Relaxed structures: RuPtO4

One point defect at a time was put into RuPtO4: Ru vacancy; Pt vacancy. The perfect cell has 24 atoms. Its lattice was held, and the atoms relaxed.

RuPtO4 (I41md), relaxed in r2SCAN:
{"group": "I4_1md", "cell": {"a": 6.375, "c": 6.276}, "sites": [["O", "8b", 0, 0.3033, 0], ["O", "8b", 0, 0.3101, 0.4955], ["Pt", "4a", 0, 0, 0.5001], ["Ru", "4a", 0, 0, 0.9941]]}

RuPtO4 (I41md), relaxed in PBEsol:
{"group": "I4_1md", "cell": {"a": 6.355, "c": 6.255}, "sites": [["O", "8b", 0, 0.3036, 0.0008], ["O", "8b", 0, 0.3105, 0.4946], ["Pt", "4a", 0, 0, 0.5001], ["Ru", "4a", 0, 0, 0.9942]]}

RuPtO4 (I41md), relaxed in r2SCAN+D3(BJ):
{"group": "I4_1md", "cell": {"a": 6.358, "c": 6.268}, "sites": [["O", "8b", 0, 0.3035, 0], ["O", "8b", 0, 0.3102, 0.4955], ["Pt", "4a", 0, 0, 0.5001], ["Ru", "4a", 0, 0, 0.9942]]}

A neutral Ru vacancy in RuPtO4 (I41md), 24-atom cell, relaxed in r2SCAN:
23
Lattice="0 0 6.2761 -6.3754 0 0 0 -6.3754 0" pbc="T T T"
Pt 0 -3.188 0.024
Ru -3.188 0 0.088
O -3.188 -5.171 1.604
O 0 -4.383 1.569
Pt -3.188 -3.188 1.577
O 0 -1.993 1.569
O -3.188 -1.204 1.604
Ru 0 -3.188 3.025
O -4.438 -3.188 3.137
O -1.938 -3.188 3.137
O -5.143 0 3.157
Pt -3.188 0 3.249
O -1.232 0 3.157
O 0 -4.392 4.638
O 0 -1.984 4.638
O -3.188 -5.094 4.744
Ru -3.188 -3.188 4.69
O -3.188 -1.281 4.744
Pt 0 0 4.651
O -4.959 0 6.082
O -1.417 0 6.082
O -4.401 -3.188 6.259
O -1.974 -3.188 6.259

A neutral Ru vacancy in RuPtO4 (I41md), 24-atom cell, relaxed in PBEsol:
23
Lattice="0 0 6.2554 -6.3553 0 0 0 -6.3553 0" pbc="T T T"
Pt 0 -3.178 0.025
Ru -3.178 0 0.069
O -3.178 -5.158 1.589
O 0 -4.372 1.572
Pt -3.178 -3.178 1.573
O 0 -1.984 1.572
O -3.178 -1.197 1.589
Ru 0 -3.178 3.025
O -4.42 -3.178 3.135
O -1.936 -3.178 3.135
O -5.127 0 3.141
O -1.228 0 3.141
Pt -3.178 0 3.229
O 0 -4.376 4.625
O 0 -1.98 4.625
Pt 0 0 4.641
O -3.178 -5.085 4.73
Ru -3.178 -3.178 4.675
O -3.178 -1.27 4.73
O -4.963 0 6.065
O -1.393 0 6.065
O -4.385 -3.178 6.235
O -1.97 -3.178 6.235

A neutral Ru vacancy in RuPtO4 (I41md), 24-atom cell, relaxed in r2SCAN+D3(BJ):
23
Lattice="0 0 6.2681 -6.3583 0 0 0 -6.3583 0" pbc="T T T"
Pt 0 -3.179 0.024
Ru -3.179 0 0.088
O -3.179 -5.157 1.603
O 0 -4.376 1.567
Pt -3.179 -3.179 1.576
O 0 -1.982 1.567
O -3.179 -1.201 1.603
Ru 0 -3.179 3.021
O -4.426 -3.179 3.134
O -1.932 -3.179 3.134
O -5.132 0 3.148
O -1.226 0 3.148
Pt -3.179 0 3.244
O 0 -4.38 4.632
O 0 -1.979 4.632
Pt 0 0 4.644
O -3.179 -5.082 4.739
Ru -3.179 -3.179 4.685
O -3.179 -1.277 4.739
O -4.95 0 6.077
O -1.408 0 6.077
O -4.389 -3.179 6.252
O -1.969 -3.179 6.252

A neutral Pt vacancy in RuPtO4 (I41md), 24-atom cell, relaxed in r2SCAN:
23
Lattice="0 0 6.2761 -6.3754 0 0 0 -6.3754 0" pbc="T T T"
O -5.013 0 0.21
O -1.363 0 0.21
O -3.188 -5.15 1.526
O -3.188 -1.225 1.526
O 0 -4.41 1.588
Pt -3.188 -3.188 1.555
O 0 -1.965 1.588
Ru 0 0 1.569
O -5.146 0 2.997
O -1.23 0 2.997
O -4.425 -3.188 3.135
O -1.951 -3.188 3.135
Pt -3.188 0 3.072
Ru 0 -3.188 3.18
O -3.188 -5.127 4.677
O 0 -4.373 4.652
Ru -3.188 -3.188 4.667
O 0 -2.002 4.652
O -3.188 -1.248 4.677
O -4.396 -3.188 6.228
O -1.98 -3.188 6.228
Pt 0 -3.188 6.223
Ru -3.188 0 6.221

A neutral Pt vacancy in RuPtO4 (I41md), 24-atom cell, relaxed in PBEsol:
23
Lattice="0 0 6.2554 -6.3553 0 0 0 -6.3553 0" pbc="T T T"
O -5.004 0 0.209
O -1.351 0 0.209
O -3.178 -5.137 1.519
Pt -3.178 -3.178 1.55
O -3.178 -1.219 1.519
O 0 -4.394 1.583
O 0 -1.961 1.583
Ru 0 0 1.559
O -5.13 0 2.991
O -1.225 0 2.991
O -4.409 -3.178 3.129
O -1.947 -3.178 3.129
Pt -3.178 0 3.067
Ru 0 -3.178 3.162
O 0 -4.361 4.63
O 0 -1.995 4.63
O -3.178 -5.114 4.667
Ru -3.178 -3.178 4.652
O -3.178 -1.241 4.667
O -4.38 -3.178 6.202
O -1.975 -3.178 6.202
Pt 0 -3.178 6.201
Ru -3.178 0 6.206

A neutral Pt vacancy in RuPtO4 (I41md), 24-atom cell, relaxed in r2SCAN+D3(BJ):
23
Lattice="0 0 6.2681 -6.3583 0 0 0 -6.3583 0" pbc="T T T"
O -5.002 0 0.206
O -1.356 0 0.206
O -3.179 -5.137 1.523
O -3.179 -1.221 1.523
O 0 -4.398 1.586
Pt -3.179 -3.179 1.552
O 0 -1.96 1.586
Ru 0 0 1.568
O -5.134 0 2.999
O -1.225 0 2.999
O -4.413 -3.179 3.13
O -1.946 -3.179 3.13
Pt -3.179 0 3.068
Ru 0 -3.179 3.177
O 0 -4.366 4.647
O 0 -1.993 4.647
O -3.179 -5.114 4.67
Ru -3.179 -3.179 4.661
O -3.179 -1.245 4.67
O -4.384 -3.179 6.22
O -1.974 -3.179 6.22
Pt 0 -3.179 6.215
Ru -3.179 0 6.211
